Computed properties of Zr3HfCN3 (P4mm)

This crystal was modelled from Ti3HfCN3 (P4mm; itself made from TiN by substitution) by replacing Ti by Zr.

r2SCAN: meta-GGA DFT (our DFT code), gave the structure
PBEsol: plane-wave DFT (our DFT code), relaxed for itself

Computing times, on virtual CPUs of a shared AMD EPYC server
Method | k-points | One run
r2SCAN (our DFT code) | 13×13×5 | 81 s on 1 CPU
PBEsol (our DFT code) | 13×13×5 | 54 s on 1 CPU
r2SCAN+SOC (our DFT code) | 13×13×5 | 2.7 min on 1 CPU
MS1 (VASP) | 13×13×5 | not given
HSE06 (our DFT code) | 11×11×4 | 80 s on 6 CPUs
HISS (our DFT code) | 11×11×4 | 70 s on 6 CPUs
One run is the wall time to compute the 8-atom cell from scratch, at fixed geometry with those k-points, plus any analysis of its bands, orbitals and charges, which differs between methods.

The formation energy's elemental references include diamond-cubic C. The resistivity is only the part that phonons cause in a perfect, ordered crystal, by the Boltzmann equation with harmonic phonons and no thermal expansion. In tests, half of 74 compounds measured 1.1 to 2 times r2SCAN's value, or 1.2 to 2.1 times PBEsol's, in part from their defects. A quarter measured more, carbides often several times as much, and a few about a third less than was computed. Spin-orbit coupling is left out, and can matter with Hf: in tests with Ta, W, Re, Ir and Pt, leaving it out put the resistivity 4 to 36% low. The mean over directions is the inverse of the mean conductivity, and is near a polycrystal's value.

Tetragonal, P4mm (No. 99), with a = 3.253 Å, c = 9.216 Å
C 1a (0, 0, 0.753)
N 1b (1/2, 1/2, 0.498), 1a (0, 0, 0.246), 1b (1/2, 1/2, 0.003)
Zr 1b (1/2, 1/2, 0.749), 1a (0, 0, 0.502), 1b (1/2, 1/2, 0.251)
Hf 1a (0, 0, 0.997)

Formation energy (eV/atom): r2SCAN gives −1.744, PBEsol gives −1.699
Volume per atom (Å³): r2SCAN gives 12.19, PBEsol gives 11.93
Resistivity from phonons at 300 K (mean over directions), in μΩ cm: r2SCAN gives 18.5, PBEsol gives 15.0
Bulk modulus (GPa): PBEsol gives 264

It has no band gap in r2SCAN. It has none in HSE06 or HISS either.

At 0 K, r2SCAN finds no imaginary vibration in a supercell of 256 atoms.